Relaxed structures: NbMoRuC

In NbMoRuC, every Mo atom was replaced by Ti, V or Ta. Each began in the structure of NbMoRuC, and the atoms and the lattice relaxed within its symmetry.

NbMoRuC (P-6m2), relaxed in optB88-vdW (VASP):
{"group": "P-6m2", "cell": {"a": 3.041, "c": 13.521}, "sites": [["C", "2g", 0, 0, 0.2551], ["Mo", "2i", "2/3", "1/3", 0.3418], ["Nb", "2h", "1/3", "2/3", 0.1593], ["Ru", "1d", "1/3", "2/3", 0.5], ["Ru", "1e", "2/3", "1/3", 0]]}

NbMoRuC (P-6m2), relaxed in SCAN+rVV10 (VASP):
{"group": "P-6m2", "cell": {"a": 3.013, "c": 13.403}, "sites": [["C", "2g", 0, 0, 0.2537], ["Mo", "2i", "2/3", "1/3", 0.342], ["Nb", "2h", "1/3", "2/3", 0.1592], ["Ru", "1d", "1/3", "2/3", 0.5], ["Ru", "1e", "2/3", "1/3", 0]]}

NbMoRuC (P-6m2), relaxed in r2SCAN+SOC (our DFT code):
{"group": "P-6m2", "cell": {"a": 3.024, "c": 13.455}, "sites": [["C", "2g", 0, 0, 0.2537], ["Mo", "2i", "2/3", "1/3", 0.3412], ["Nb", "2h", "1/3", "2/3", 0.1593], ["Ru", "1d", "1/3", "2/3", 0.5], ["Ru", "1e", "2/3", "1/3", 0]]}

NbMoRuC (P-6m2), relaxed in HSEsol (our DFT code):
{"group": "P-6m2", "cell": {"a": 2.989, "c": 13.277}, "sites": [["C", "2g", 0, 0, 0.2536], ["Mo", "2i", "2/3", "1/3", 0.3411], ["Nb", "2h", "1/3", "2/3", 0.1593], ["Ru", "1d", "1/3", "2/3", 0.5], ["Ru", "1e", "2/3", "1/3", 0]]}

NbMoRuC (P-6m2), relaxed in LDA (SIESTA):
{"group": "P-6m2", "cell": {"a": 2.992, "c": 13.326}, "sites": [["C", "2g", 0, 0, 0.2537], ["Mo", "2i", "2/3", "1/3", 0.3416], ["Nb", "2h", "1/3", "2/3", 0.1589], ["Ru", "1d", "1/3", "2/3", 0.5], ["Ru", "1e", "2/3", "1/3", 0]]}

NbTiRuC (P-6m2), relaxed in PBEsol (our DFT code):
{"group": "P-6m2", "cell": {"a": 2.996, "c": 13.272}, "sites": [["C", "2g", 0, 0, 0.2582], ["Nb", "2h", "1/3", "2/3", 0.1605], ["Ru", "1d", "1/3", "2/3", 0.5], ["Ru", "1e", "2/3", "1/3", 0], ["Ti", "2i", "2/3", "1/3", 0.3485]]}

NbTiRuC (P-6m2), relaxed in optB88-vdW (VASP):
{"group": "P-6m2", "cell": {"a": 3.037, "c": 13.381}, "sites": [["C", "2g", 0, 0, 0.2597], ["Nb", "2h", "1/3", "2/3", 0.1606], ["Ru", "1d", "1/3", "2/3", 0.5], ["Ru", "1e", "2/3", "1/3", 0], ["Ti", "2i", "2/3", "1/3", 0.3494]]}

NbTiRuC (P-6m2), relaxed in SCAN+rVV10 (VASP):
{"group": "P-6m2", "cell": {"a": 3.013, "c": 13.269}, "sites": [["C", "2g", 0, 0, 0.2577], ["Nb", "2h", "1/3", "2/3", 0.1598], ["Ru", "1d", "1/3", "2/3", 0.5], ["Ru", "1e", "2/3", "1/3", 0], ["Ti", "2i", "2/3", "1/3", 0.3495]]}

NbTiRuC (P-6m2), relaxed in r2SCAN+SOC (our DFT code):
{"group": "P-6m2", "cell": {"a": 3.024, "c": 13.316}, "sites": [["C", "2g", 0, 0, 0.258], ["Nb", "2h", "1/3", "2/3", 0.1602], ["Ru", "1d", "1/3", "2/3", 0.5], ["Ru", "1e", "2/3", "1/3", 0], ["Ti", "2i", "2/3", "1/3", 0.3488]]}

NbTiRuC (P-6m2), relaxed in HSE06 (our DFT code):
{"group": "P-6m2", "cell": {"a": 3.008, "c": 13.232}, "sites": [["C", "2g", 0, 0, 0.2578], ["Nb", "2h", "1/3", "2/3", 0.1599], ["Ru", "1d", "1/3", "2/3", 0.5], ["Ru", "1e", "2/3", "1/3", 0], ["Ti", "2i", "2/3", "1/3", 0.3489]]}

NbTiRuC (P-6m2), relaxed in HSEsol (our DFT code):
{"group": "P-6m2", "cell": {"a": 2.988, "c": 13.148}, "sites": [["C", "2g", 0, 0, 0.2582], ["Nb", "2h", "1/3", "2/3", 0.1599], ["Ru", "1d", "1/3", "2/3", 0.5], ["Ru", "1e", "2/3", "1/3", 0], ["Ti", "2i", "2/3", "1/3", 0.3493]]}

NbVRuC (P-6m2), relaxed in optB88-vdW (VASP):
{"group": "P-6m2", "cell": {"a": 2.981, "c": 13.296}, "sites": [["C", "2g", 0, 0, 0.2664], ["Nb", "2h", "1/3", "2/3", 0.1638], ["Ru", "1d", "1/3", "2/3", 0.5], ["Ru", "1e", "2/3", "1/3", 0], ["V", "2i", "2/3", "1/3", 0.3473]]}

NbVRuC (P-6m2), relaxed in SCAN+rVV10 (VASP):
{"group": "P-6m2", "cell": {"a": 2.949, "c": 13.19}, "sites": [["C", "2g", 0, 0, 0.2656], ["Nb", "2h", "1/3", "2/3", 0.1635], ["Ru", "1d", "1/3", "2/3", 0.5], ["Ru", "1e", "2/3", "1/3", 0], ["V", "2i", "2/3", "1/3", 0.3478]]}

NbVRuC (P-6m2), relaxed in r2SCAN+SOC (our DFT code):
{"group": "P-6m2", "cell": {"a": 2.962, "c": 13.234}, "sites": [["C", "2g", 0, 0, 0.2653], ["Nb", "2h", "1/3", "2/3", 0.1636], ["Ru", "1d", "1/3", "2/3", 0.5], ["Ru", "1e", "2/3", "1/3", 0], ["V", "2i", "2/3", "1/3", 0.3466]]}

NbVRuC (P-6m2), relaxed in HSE06 (our DFT code):
{"group": "P-6m2", "cell": {"a": 2.944, "c": 13.136}, "sites": [["C", "2g", 0, 0, 0.2658], ["Nb", "2h", "1/3", "2/3", 0.1634], ["Ru", "1d", "1/3", "2/3", 0.5], ["Ru", "1e", "2/3", "1/3", 0], ["V", "2i", "2/3", "1/3", 0.3467]]}

NbVRuC (P-6m2), relaxed in HSEsol (our DFT code):
{"group": "P-6m2", "cell": {"a": 2.924, "c": 13.061}, "sites": [["C", "2g", 0, 0, 0.2661], ["Nb", "2h", "1/3", "2/3", 0.1634], ["Ru", "1d", "1/3", "2/3", 0.5], ["Ru", "1e", "2/3", "1/3", 0], ["V", "2i", "2/3", "1/3", 0.347]]}

NbTaRuC (P-6m2), relaxed in optB88-vdW (VASP):
{"group": "P-6m2", "cell": {"a": 3.082, "c": 13.63}, "sites": [["C", "2g", 0, 0, 0.2522], ["Nb", "2h", "1/3", "2/3", 0.1565], ["Ru", "1d", "1/3", "2/3", 0.5], ["Ru", "1e", "2/3", "1/3", 0], ["Ta", "2i", "2/3", "1/3", 0.3448]]}

NbTaRuC (P-6m2), relaxed in SCAN+rVV10 (VASP):
{"group": "P-6m2", "cell": {"a": 3.049, "c": 13.493}, "sites": [["C", "2g", 0, 0, 0.2519], ["Nb", "2h", "1/3", "2/3", 0.1565], ["Ru", "1d", "1/3", "2/3", 0.5], ["Ru", "1e", "2/3", "1/3", 0], ["Ta", "2i", "2/3", "1/3", 0.3449]]}

NbTaRuC (P-6m2), relaxed in r2SCAN+SOC (our DFT code):
{"group": "P-6m2", "cell": {"a": 3.063, "c": 13.564}, "sites": [["C", "2g", 0, 0, 0.2514], ["Nb", "2h", "1/3", "2/3", 0.1565], ["Ru", "1d", "1/3", "2/3", 0.5], ["Ru", "1e", "2/3", "1/3", 0], ["Ta", "2i", "2/3", "1/3", 0.3442]]}

NbTaRuC (P-6m2), relaxed in HSE06 (our DFT code):
{"group": "P-6m2", "cell": {"a": 3.052, "c": 13.485}, "sites": [["C", "2g", 0, 0, 0.2504], ["Nb", "2h", "1/3", "2/3", 0.1562], ["Ru", "1d", "1/3", "2/3", 0.5], ["Ru", "1e", "2/3", "1/3", 0], ["Ta", "2i", "2/3", "1/3", 0.3439]]}

NbTaRuC (P-6m2), relaxed in HSEsol (our DFT code):
{"group": "P-6m2", "cell": {"a": 3.034, "c": 13.404}, "sites": [["C", "2g", 0, 0, 0.2504], ["Nb", "2h", "1/3", "2/3", 0.156], ["Ru", "1d", "1/3", "2/3", 0.5], ["Ru", "1e", "2/3", "1/3", 0], ["Ta", "2i", "2/3", "1/3", 0.3441]]}

NbTaRuC (P-6m2), relaxed in LDA (SIESTA):
{"group": "P-6m2", "cell": {"a": 3.028, "c": 13.416}, "sites": [["C", "2g", 0, 0, 0.2516], ["Nb", "2h", "1/3", "2/3", 0.1565], ["Ru", "1d", "1/3", "2/3", 0.5], ["Ru", "1e", "2/3", "1/3", 0], ["Ta", "2i", "2/3", "1/3", 0.3444]]}
